Relaxed structures: YFe3GaBi

A uniaxial stress strained YFe3GaBi along [1-100]. Positive strain is tensile. The atoms and the rest of the lattice relaxed, so that the only stress is the imposed one.

YFe3GaBi (P-6m2), -1.5% uniaxial strain along [1-100], spin-polarized, relaxed in PBEsol (GPAW):
{"group": "Amm2", "cell": {"a": 4.074, "b": 5.42, "c": 9.202}, "sites": [["Bi", "2a", 0, 0, 0.9993], ["Fe", "2b", 0.5, 0, 0.182], ["Fe", "4e", 0.5, 0.2244, 0.4107], ["Ga", "2a", 0, 0, 0.3324], ["Y", "2a", 0, 0, 0.665]]}

YFe3GaBi (P-6m2), +1.5% uniaxial strain along [1-100], spin-polarized, relaxed in PBEsol (GPAW):
{"group": "Amm2", "cell": {"a": 4.056, "b": 5.367, "c": 9.482}, "sites": [["Bi", "2a", 0, 0, 0.9992], ["Fe", "2b", 0.5, 0, 0.8164], ["Fe", "4e", 0.5, 0.2275, 0.5936], ["Ga", "2a", 0, 0, 0.6658], ["Y", "2a", 0, 0, 0.3315]]}

YFe3GaBi (P-6m2), +3% uniaxial strain along [1-100], spin-polarized, relaxed in PBEsol (GPAW):
{"group": "Amm2", "cell": {"a": 4.049, "b": 5.34, "c": 9.623}, "sites": [["Bi", "2a", 0, 0, 0.9981], ["Fe", "2b", 0.5, 0, 0.8154], ["Fe", "4e", 0.5, 0.2298, 0.5962], ["Ga", "2a", 0, 0, 0.6648], ["Y", "2a", 0, 0, 0.3294]]}

YFe3GaBi (P-6m2), +3% uniaxial strain along [1-100], other dimensions held, spin-polarized, relaxed in PBEsol (GPAW):
{"group": "Amm2", "cell": {"a": 4.065, "b": 5.394, "c": 9.623}, "sites": [["Bi", "2a", 0, 0, 0.9986], ["Fe", "2b", 0.5, 0, 0.815], ["Fe", "4e", 0.5, 0.2277, 0.5954], ["Ga", "2a", 0, 0, 0.6652], ["Y", "2a", 0, 0, 0.3303]]}
